Relaxed structures: BaSi2

Films of BaSi2 with (11-20) faces were cut to different thicknesses. Each has the bulk's composition, and bare surfaces. The in-plane lattice was held at the bulk's, and all atoms relaxed.

The (11-20) surface of BaSi2 (P6/mmm), 6.1 Å film, relaxed in PBEsol (GPAW):
9
Lattice="5.0028 0 0 0 7.1111 0 0 0 17.0927" pbc="T T F"
Ba 0 3.556 6.161
Si 2.501 1.195 6.452
Si 2.501 5.916 6.452
Ba 0 0 8.546
Si 2.501 2.345 8.546
Si 2.501 4.766 8.546
Si 2.501 1.195 10.641
Si 2.501 5.916 10.641
Ba 0 3.556 10.932

The (11-20) surface of BaSi2 (P6/mmm), 10.2 Å film, relaxed in PBEsol (GPAW):
15
Lattice="5.0028 0 0 0 7.1111 0 0 0 21.1855" pbc="T T F"
Ba 0 3.556 6.22
Si 2.501 1.183 6.451
Si 2.501 5.928 6.451
Ba 0 0 8.481
Si 2.501 2.351 8.505
Si 2.501 4.76 8.505
Si 2.501 1.213 10.593
Ba 0 3.556 10.593
Si 2.501 5.898 10.593
Ba 0 0 12.704
Si 2.501 2.351 12.681
Si 2.501 4.76 12.681
Si 2.501 1.183 14.735
Si 2.501 5.928 14.735
Ba 0 3.556 14.965
